Crystal record: NbCu5 (P6322)

NbCu5 was modelled from WCu5 (P6322; itself made from MoAl5 by substitution) by replacing W by Nb.

How was it computed?
Structure relaxed by r2SCAN in the program VASP. Relaxed separately: PBE (Quantum ESPRESSO) and the machine-learned potential PET-MAD-S 1.6.

Computing times, on virtual CPUs of a shared server
Method | k-points | One run
r2SCAN (VASP) | 8×8×4 | not given
r2SCAN (GPAW) | 8×8×4 | 96 s on 6 CPUs
PBE (Quantum ESPRESSO) | 8×8×4 | not given
PET-MAD-S 1.6 | n/a | under 1 s on 1 CPU
One run is the wall time to compute the 12-atom cell from scratch, at fixed geometry with those k-points, plus any analysis of its bands, orbitals and charges, which differs between methods.

The density of states is a broadened average over interpolated bands, and can be 20% or more from the value at the Fermi level itself. A review of the runs doubts the density of states, as the average over energy may be far from the value at the Fermi level itself, and can even change the other way.

What does the calculation predict?
Method | Formation energy (eV/atom) | Volume per atom (Å³) | Bulk modulus (GPa) | Density of states within 0.4 eV of E_F (states/eV per atom)
r2SCAN | 0.181 | 12.73 | n/a | 0.57
PBE | 0.157 | 13.08 | n/a | 0.62
PET-MAD-S 1.6 | 0.148 | 12.72 | 155 | n/a

It has no band gap in r2SCAN, and the states at the Fermi level are mainly Nb d and Cu d.

What is known of its stability?
At 0 K, PET-MAD-S 1.6 finds no imaginary vibration in a supercell of 48 atoms. In r2SCAN it is unstable against its elements.

Where are the atoms?
The crystal is hexagonal (P6322). Its primitive cell in POSCAR format:
NbCu5
1.0
4.5193 0 0
-2.2597 3.9139 0
0 0 8.6377
Cu Nb
10 2
Direct
0.6781 0 0
0 0.6781 0
0.6781 0.6781 0.5
0 0 0.75
0.3219 0 0.5
0.6667 0.3333 0.25
0.3219 0.3219 0
0 0 0.25
0.3333 0.6667 0.75
0 0.3219 0.5
0.3333 0.6667 0.25
0.6667 0.3333 0.75